Relaxed structures: Bi4PO4I

In Bi4PO4I, every I atom was replaced by Cl or Br. Each began in the structure of Bi4PO4I, and the atoms and the lattice relaxed within its symmetry.

Bi4PO4Br (C2/m), unstable to distortion according to a learned potential, relaxed in PBEsol (GPAW):
{"group": "C2/m", "cell": {"a": 12.503, "b": 3.834, "c": 8.008, "beta": 104.59}, "sites": [["Bi", "4i", 0.1314, 0.5, 0.3671], ["Bi", "4i", 0.1587, 0.5, 0.8307], ["Br", "2a", 0, 0, 0], ["O", "4i", 0.2442, 0.5, 0.1184], ["O", "4i", 0.2491, 0, 0.378], ["P", "2c", 0, 0, 0.5]]}

Bi4PO4Br (C2/m), held on the lattice of Bi4PO4I, relaxed in PBEsol (GPAW):
{"group": "C2/m", "cell": {"a": 12.698, "b": 3.857, "c": 8.152, "beta": 105.25}, "sites": [["Bi", "4i", 0.1315, 0.5, 0.3723], ["Bi", "4i", 0.1613, 0.5, 0.8321], ["Br", "2a", 0, 0, 0], ["O", "4i", 0.2444, 0.5, 0.1162], ["O", "4i", 0.249, 0, 0.3771], ["P", "2c", 0, 0, 0.5]]}
